Relaxed structures: Mo2S2SeTe

In Mo2S2SeTe, every Mo atom was replaced by Sn or Pt. Each began in the structure of Mo2S2SeTe, and the atoms and the lattice relaxed within its symmetry.

Mo2S2SeTe (P3m1), relaxed in rVV10:
{"group": "P3m1", "cell": {"a": 3.347, "c": 26.063}, "sites": [["Mo", "1a", 0, 0, 0.3878], ["Mo", "1a", 0, 0, 0.8761], ["Mo", "1c", "2/3", "1/3", 0.1188], ["Mo", "1c", "2/3", "1/3", 0.6173], ["S", "1a", 0, 0, 0.5599], ["S", "1c", "2/3", "1/3", 0.4452], ["S", "1c", "2/3", "1/3", 0.8173], ["S", "1c", "2/3", "1/3", 0.9348], ["Se", "1a", 0, 0, 0.0539], ["Se", "1a", 0, 0, 0.1837], ["Te", "1a", 0, 0, 0.6922], ["Te", "1c", "2/3", "1/3", 0.313]]}

Sn2S2SeTe (P3m1), unstable to distortion according to a learned potential, relaxed in rVV10:
{"group": "P3m1", "cell": {"a": 3.886, "c": 24.935}, "sites": [["S", "1a", 0, 0, 0.5593], ["S", "1c", "2/3", "1/3", 0.4468], ["S", "1c", "2/3", "1/3", 0.7897], ["S", "1c", "2/3", "1/3", 0.9377], ["Se", "1a", 0, 0, 0.0521], ["Se", "1a", 0, 0, 0.2086], ["Sn", "1a", 0, 0, 0.3893], ["Sn", "1a", 0, 0, 0.8789], ["Sn", "1c", "2/3", "1/3", 0.1169], ["Sn", "1c", "2/3", "1/3", 0.617], ["Te", "1a", 0, 0, 0.7173], ["Te", "1c", "2/3", "1/3", 0.2864]]}

Sn2S2SeTe (P3m1), unstable to distortion according to a learned potential, relaxed in r2SCAN+rVV10:
{"group": "P3m1", "cell": {"a": 3.786, "c": 24.447}, "sites": [["S", "1a", 0, 0, 0.5617], ["S", "1c", "2/3", "1/3", 0.4442], ["S", "1c", "2/3", "1/3", 0.7936], ["S", "1c", "2/3", "1/3", 0.935], ["Se", "1a", 0, 0, 0.0544], ["Se", "1a", 0, 0, 0.2068], ["Sn", "1a", 0, 0, 0.3855], ["Sn", "1a", 0, 0, 0.8747], ["Sn", "1c", "2/3", "1/3", 0.1199], ["Sn", "1c", "2/3", "1/3", 0.6211], ["Te", "1a", 0, 0, 0.7155], ["Te", "1c", "2/3", "1/3", 0.2875]]}

Pt2S2SeTe (P3m1), unstable to distortion according to a learned potential, relaxed in rVV10:
{"group": "P3m1", "cell": {"a": 3.658, "c": 22.63}, "sites": [["Pt", "1a", 0, 0, 0.3869], ["Pt", "1a", 0, 0, 0.8765], ["Pt", "1c", "2/3", "1/3", 0.1182], ["Pt", "1c", "2/3", "1/3", 0.6192], ["S", "1a", 0, 0, 0.5592], ["S", "1c", "2/3", "1/3", 0.4471], ["S", "1c", "2/3", "1/3", 0.8139], ["S", "1c", "2/3", "1/3", 0.9361], ["Se", "1a", 0, 0, 0.0507], ["Se", "1a", 0, 0, 0.1863], ["Te", "1a", 0, 0, 0.696], ["Te", "1c", "2/3", "1/3", 0.3101]]}

Pt2S2SeTe (P3m1), unstable to distortion according to a learned potential, relaxed in r2SCAN+rVV10:
{"group": "P3m1", "cell": {"a": 3.593, "c": 22.36}, "sites": [["Pt", "1a", 0, 0, 0.3862], ["Pt", "1a", 0, 0, 0.8767], ["Pt", "1c", "2/3", "1/3", 0.1186], ["Pt", "1c", "2/3", "1/3", 0.6193], ["S", "1a", 0, 0, 0.5593], ["S", "1c", "2/3", "1/3", 0.4464], ["S", "1c", "2/3", "1/3", 0.8152], ["S", "1c", "2/3", "1/3", 0.9348], ["Se", "1a", 0, 0, 0.0525], ["Se", "1a", 0, 0, 0.1856], ["Te", "1a", 0, 0, 0.694], ["Te", "1c", "2/3", "1/3", 0.3114]]}

Sn2S2SeTe (P3m1), held on the lattice of Mo2S2SeTe, relaxed in rVV10:
{"group": "P3m1", "cell": {"a": 3.346, "c": 26.071}, "sites": [["S", "1a", 0, 0, 0.5515], ["S", "1c", "2/3", "1/3", 0.4548], ["S", "1c", "2/3", "1/3", 0.8115], ["S", "1c", "2/3", "1/3", 0.9432], ["Se", "1a", 0, 0, 0.0385], ["Se", "1a", 0, 0, 0.1939], ["Sn", "1a", 0, 0, 0.3922], ["Sn", "1a", 0, 0, 0.8788], ["Sn", "1c", "2/3", "1/3", 0.1141], ["Sn", "1c", "2/3", "1/3", 0.6141], ["Te", "1a", 0, 0, 0.7184], ["Te", "1c", "2/3", "1/3", 0.2891]]}

Sn2S2SeTe (P3m1), held on the lattice of Mo2S2SeTe, relaxed in r2SCAN+rVV10:
{"group": "P3m1", "cell": {"a": 3.296, "c": 26.036}, "sites": [["S", "1a", 0, 0, 0.5534], ["S", "1c", "2/3", "1/3", 0.4517], ["S", "1c", "2/3", "1/3", 0.8143], ["S", "1c", "2/3", "1/3", 0.9419], ["Se", "1a", 0, 0, 0.0431], ["Se", "1a", 0, 0, 0.19], ["Sn", "1a", 0, 0, 0.39], ["Sn", "1a", 0, 0, 0.8789], ["Sn", "1c", "2/3", "1/3", 0.1153], ["Sn", "1c", "2/3", "1/3", 0.6151], ["Te", "1a", 0, 0, 0.715], ["Te", "1c", "2/3", "1/3", 0.2914]]}
